Relaxed structures from a DFT study of Ti on Zr's site in ZrSiO4 (I41/amd)

They can include metastable forms and reference structures, such as a clean host or a free molecule. Learned potentials proposed many of the starting structures, and made any amorphous part.

A periodic cell (O64Si16TiZr15), relaxed in DD-RSH-CAM:
96
Lattice="6.6226 -6.6226 5.988 6.6226 6.6226 5.988 -6.6226 -6.6226 5.988" pbc="T T T"
O -1.206 -1.658 2.661
O 1.207 -1.657 2.662
Si 0 -1.657 3.741
Zr 3.312 1.656 3.744
O 3.339 -2.863 4.17
O 3.338 -0.449 4.168
O 0 -2.862 4.823
O 0 -0.451 4.821
Zr 0.001 -4.976 5.23
Si 3.377 -1.656 5.25
O -4.519 -4.968 5.661
O -2.101 -4.969 5.658
O 2.103 -4.968 5.658
O 4.518 -4.968 5.66
O 2.101 1.655 5.657
O 4.52 1.654 5.66
O 2.161 -1.657 6.325
O 4.613 -1.656 6.312
Si -3.31 -4.969 6.736
Si 3.311 -4.968 6.737
Zr 0 -1.654 6.74
Ti 6.624 -1.654 6.734
Si 3.31 1.655 6.734
Zr 6.624 4.966 6.734
O 0 -6.178 7.15
O 6.623 -6.119 7.147
O 6.622 2.804 7.147
O 0 -3.759 7.157
O 6.623 -3.666 7.159
O 6.623 0.355 7.161
O -3.31 -6.177 7.814
O 3.311 -6.178 7.814
O -3.311 -3.761 7.811
O 3.312 -3.76 7.812
O 3.312 0.448 7.811
O 3.311 2.863 7.812
Zr -3.304 -8.281 8.239
Zr 3.304 -8.281 8.243
Si 0.001 -4.97 8.23
Si 6.622 -4.902 8.221
Zr 3.335 -1.655 8.228
Si 6.623 1.59 8.225
O -1.209 -1.657 8.65
O 1.21 -1.657 8.649
O 5.434 -1.656 8.601
O 7.811 -1.656 8.599
O -1.202 -8.277 8.672
O 1.203 -8.278 8.672
O -1.206 -4.979 9.309
O 1.208 -4.978 9.309
O 5.416 -4.941 9.302
O 7.83 -4.942 9.302
O 5.414 1.628 9.303
O 7.832 1.628 9.304
Zr 3.313 -4.967 9.731
Si 0 -1.657 9.729
Si 6.623 -1.657 9.697
Zr 3.309 1.654 9.73
Zr 9.936 1.655 9.728
Si 0 -8.28 9.762
O 3.322 -2.863 10.149
O 9.924 -2.863 10.149
O 3.322 -0.449 10.15
O 9.924 -0.45 10.15
O 3.285 -9.488 10.157
O 3.285 -7.071 10.157
O 0 -2.866 10.81
O 6.624 -2.859 10.787
O 6.623 -0.455 10.788
O 0 -0.448 10.811
O 0 -9.469 10.857
O 0.001 -7.091 10.86
Zr -0.001 -11.567 11.231
Si 3.247 -8.279 11.236
Zr 0.001 -4.991 11.23
Zr 6.621 -4.96 11.22
Si 3.314 -1.657 11.228
Si 9.932 -1.657 11.228
O 2.104 -4.969 11.649
O 4.52 -4.967 11.646
O 2.011 -8.279 12.299
O 4.462 -8.28 12.312
O 2.104 -1.656 12.302
O 4.521 -1.656 12.308
O 8.726 -1.656 12.31
O 11.142 -1.657 12.303
Si 3.312 -4.967 12.725
Zr 6.623 -1.658 12.723
O 6.623 -6.176 13.145
O 6.623 -3.758 13.14
O 3.31 -6.176 13.799
O 3.312 -3.759 13.802
Zr 3.288 -8.279 14.217
Si 6.623 -4.966 14.22
O 5.416 -4.958 15.298
O 7.829 -4.958 15.298

A periodic cell (O64Si16TiZr15, charge -1, net moment 1 μB), relaxed in DD-RSH-CAM:
96
Lattice="6.6226 -6.6226 5.988 6.6226 6.6226 5.988 -6.6226 -6.6226 5.988" pbc="T T T"
O -1.209 -1.657 2.667
O 1.209 -1.657 2.666
Si 0.001 -1.657 3.742
Zr 3.314 1.657 3.742
O 3.31 -2.864 4.161
O 3.31 -0.449 4.161
O 0 -2.866 4.817
O 0 -0.447 4.817
Zr 0.001 -4.97 5.235
Si 3.32 -1.656 5.247
O -4.51 -4.974 5.656
O -2.098 -4.969 5.662
O 2.098 -4.969 5.663
O 4.511 -4.974 5.657
O 2.098 1.655 5.663
O 4.511 1.66 5.657
O 2.095 -1.656 6.308
O 4.508 -1.656 6.325
Si -3.308 -4.971 6.735
Si 3.308 -4.971 6.736
Zr 0.001 -1.657 6.75
Ti 6.623 -1.657 6.736
Si 3.309 1.658 6.736
Zr 6.622 4.966 6.721
O 6.623 -3.772 7.147
O 6.623 0.458 7.147
O 0 -6.178 7.158
O 6.623 -6.185 7.164
O 0 -3.764 7.16
O 6.623 2.873 7.163
O -3.31 -6.181 7.809
O 3.311 -6.182 7.809
O -3.305 -3.769 7.815
O 3.306 -3.769 7.815
O 3.306 0.456 7.815
O 3.311 2.869 7.809
Zr -3.309 -8.278 8.24
Zr 3.31 -8.279 8.236
Si 0 -4.971 8.238
Si 6.623 -4.959 8.225
Zr 3.349 -1.657 8.208
Si 6.623 1.646 8.224
O -1.207 -8.28 8.655
O 1.207 -8.28 8.656
O -1.21 -1.656 8.652
O 1.211 -1.656 8.652
O 5.405 -1.657 8.662
O 7.84 -1.657 8.661
O -1.212 -4.976 9.307
O 1.212 -4.976 9.307
O 5.416 -4.969 9.311
O 7.83 -4.969 9.31
O 5.417 1.656 9.311
O 7.829 1.656 9.31
Si 0 -8.279 9.746
Zr 3.309 -4.966 9.728
Si 0 -1.657 9.73
Si 6.623 -1.657 9.713
Zr 3.31 1.652 9.729
Zr 9.936 1.652 9.732
O 3.313 -9.485 10.149
O 3.313 -7.073 10.149
O 3.32 -2.869 10.153
O 9.926 -2.869 10.153
O 3.32 -0.444 10.153
O 9.926 -0.444 10.153
O 0 -9.497 10.797
O 0 -7.062 10.798
O 0.001 -2.867 10.807
O 6.622 -2.863 10.805
O 0.001 -0.446 10.807
O 6.622 -0.45 10.804
Si 3.303 -8.279 11.236
Zr 6.624 -4.966 11.22
Si 3.314 -1.656 11.221
Si 9.932 -1.656 11.221
Zr 0 -11.553 11.252
Zr 0 -5.006 11.252
O 2.113 -4.962 11.644
O 4.525 -4.967 11.651
O 2.115 -8.279 12.313
O 4.529 -8.279 12.297
O 2.109 -1.657 12.301
O 4.521 -1.657 12.302
O 8.724 -1.657 12.301
O 11.138 -1.656 12.3
Si 3.315 -4.965 12.724
Zr 6.624 -1.656 12.724
O 6.623 -6.171 13.147
O 6.623 -3.758 13.146
O 3.317 -6.167 13.803
O 3.313 -3.755 13.797
Zr 3.274 -8.28 14.197
Si 6.623 -4.965 14.226
O 5.41 -4.96 15.294
O 7.836 -4.96 15.295

A periodic cell (O64Si16TiZr15, charge -2, net moment 2 μB), relaxed in DD-RSH-CAM:
96
Lattice="6.6226 -6.6226 5.988 6.6226 6.6226 5.988 -6.6226 -6.6226 5.988" pbc="T T T"
O -1.218 -1.665 2.688
O 1.218 -1.665 2.688
Si 0 -1.666 3.748
Zr 3.321 1.66 3.749
O 3.309 -2.865 4.17
O 3.311 -0.45 4.163
O 0 -2.881 4.812
O 0 -0.453 4.819
Zr 0 -4.978 5.242
Si 3.304 -1.654 5.255
O -4.51 -4.978 5.66
O -2.1 -4.966 5.673
O 2.1 -4.966 5.673
O 4.511 -4.978 5.66
O 2.097 1.65 5.677
O 4.506 1.665 5.658
O 2.058 -1.658 6.291
O 4.456 -1.641 6.358
Si -3.313 -4.97 6.742
Si 3.313 -4.969 6.743
Si 3.311 1.655 6.743
Zr 6.623 4.951 6.727
Zr 0 -1.662 6.753
Ti 6.623 -1.76 6.858
O 6.623 -3.878 7.141
O 0 -3.763 7.146
O 6.623 0.508 7.113
O 6.623 -6.258 7.202
O 0 -6.173 7.178
O 6.623 2.909 7.204
O -3.312 -6.181 7.812
O 3.312 -6.181 7.812
O -3.318 -3.769 7.821
O 3.318 -3.768 7.821
O 3.302 0.459 7.828
O 3.317 2.866 7.815
Zr -3.305 -8.281 8.243
Zr 3.305 -8.281 8.243
Si 0 -4.955 8.242
Si 6.623 -5.025 8.245
Zr 3.364 -1.655 8.219
Si 6.623 1.652 8.224
O -1.21 -8.304 8.628
O 1.211 -8.304 8.628
O -1.213 -1.658 8.659
O 1.213 -1.658 8.66
O 5.36 -1.665 8.784
O 7.886 -1.665 8.784
O 5.415 -4.997 9.329
O 7.831 -4.997 9.329
O -1.229 -4.912 9.284
O 1.229 -4.912 9.285
O 5.416 1.646 9.319
O 7.829 1.646 9.319
Si 0 -8.269 9.727
Zr 3.302 -4.962 9.736
Si 0 -1.655 9.736
Zr 3.309 1.65 9.737
Zr 9.936 1.65 9.738
Si 6.623 -1.666 9.764
O 3.314 -9.488 10.158
O 3.312 -7.072 10.151
O 3.295 -2.875 10.172
O 9.95 -2.876 10.172
O 3.29 -0.437 10.173
O 9.956 -0.437 10.173
O 0 -6.937 10.588
O 0 -9.508 10.738
O 0 -2.864 10.814
O 6.622 -2.878 10.849
O 0 -0.438 10.806
O 6.623 -0.454 10.851
Si 3.319 -8.277 11.243
Zr 0 -5.032 11.247
Zr 6.623 -4.973 11.238
Si 3.307 -1.657 11.23
Si 9.938 -1.657 11.23
Zr 0 -11.53 11.254
O 2.117 -4.958 11.645
O 4.525 -4.973 11.665
O 2.168 -8.264 12.346
O 4.565 -8.28 12.28
O 2.107 -1.66 12.315
O 4.517 -1.657 12.302
O 8.729 -1.657 12.302
O 11.138 -1.66 12.315
Si 3.311 -4.967 12.731
Zr 6.623 -1.663 12.741
O 6.623 -6.177 13.153
O 6.623 -3.77 13.156
O 3.321 -6.164 13.816
O 3.305 -3.757 13.803
Zr 3.259 -8.277 14.208
Si 6.623 -4.972 14.234
O 5.405 -4.976 15.293
O 7.84 -4.976 15.293

A periodic cell (O64Si16TiZr15, charge +1, net moment 1 μB), relaxed in DD-RSH-CAM:
96
Lattice="6.6226 -6.6226 5.988 6.6226 6.6226 5.988 -6.6226 -6.6226 5.988" pbc="T T T"
O -1.206 -1.653 2.662
O 1.207 -1.653 2.662
Si 0 -1.647 3.742
Zr 3.306 1.648 3.737
O 3.349 -2.869 4.167
O 3.352 -0.449 4.172
O 0 -2.857 4.821
O 0 -0.443 4.825
Si 3.39 -1.662 5.247
Zr 0 -4.969 5.263
O 2.122 1.654 5.649
O -4.53 -4.973 5.659
O -2.108 -4.973 5.659
O 2.109 -4.973 5.659
O 4.531 -4.973 5.659
O 4.561 1.63 5.69
O 2.178 -1.657 6.326
O 4.638 -1.678 6.305
Si -3.317 -4.974 6.735
Si 3.318 -4.974 6.735
Ti 6.623 -1.878 6.726
Zr 0 -1.644 6.722
Si 3.322 1.652 6.737
Zr 6.623 4.992 6.729
O 0 -6.172 7.145
O 6.623 -6.136 7.139
O 0 -3.754 7.142
O 6.623 2.849 7.129
O 6.623 -3.711 7.162
O 6.623 0.385 7.27
O -3.315 -6.179 7.817
O 3.315 -6.179 7.817
O -3.327 -3.766 7.811
O 3.327 -3.766 7.811
O 3.333 0.445 7.814
O 3.311 2.862 7.812
Zr -3.3 -8.282 8.241
Zr 3.3 -8.282 8.241
Si 0 -4.96 8.215
Si 6.623 -4.954 8.238
Zr 3.329 -1.665 8.228
Si 6.623 1.774 8.299
O 5.441 -1.683 8.583
O 7.804 -1.683 8.583
O -1.207 -1.647 8.63
O 1.208 -1.647 8.63
O -1.2 -8.275 8.677
O 1.2 -8.274 8.677
O -1.206 -4.957 9.294
O 1.207 -4.957 9.294
O 5.415 -4.958 9.303
O 7.832 -4.958 9.303
O 5.401 1.693 9.308
O 7.845 1.692 9.308
Zr 3.317 -4.974 9.726
Si 6.623 -1.656 9.694
Si 0 -1.648 9.706
Zr 3.29 1.656 9.732
Zr 9.956 1.656 9.732
Si 0 -8.247 9.771
O 3.329 -0.454 10.144
O 9.917 -0.454 10.144
O 3.275 -9.491 10.155
O 3.272 -7.072 10.16
O 3.312 -2.871 10.151
O 9.934 -2.871 10.151
O 0 -2.853 10.786
O 6.623 -2.856 10.786
O 0 -0.443 10.793
O 6.623 -0.437 10.765
O 0 -9.461 10.872
O 0 -7.052 10.855
Zr 0.001 -4.941 11.143
Zr 0 -11.605 11.199
Si 3.233 -8.284 11.235
Zr 6.623 -4.954 11.226
Si 3.315 -1.659 11.227
Si 9.932 -1.659 11.227
O 4.501 -4.968 11.637
O 2.062 -4.993 11.678
O 1.986 -8.301 12.293
O 4.445 -8.279 12.314
O 2.099 -1.652 12.297
O 4.523 -1.656 12.309
O 8.723 -1.656 12.309
O 11.147 -1.652 12.297
Si 3.301 -4.97 12.725
Zr 6.623 -1.659 12.724
O 6.623 -6.168 13.134
O 6.623 -3.755 13.131
O 3.29 -6.178 13.802
O 3.313 -3.761 13.8
Zr 3.295 -8.288 14.216
Si 6.623 -4.961 14.208
O 5.422 -4.958 15.293
O 7.824 -4.958 15.293
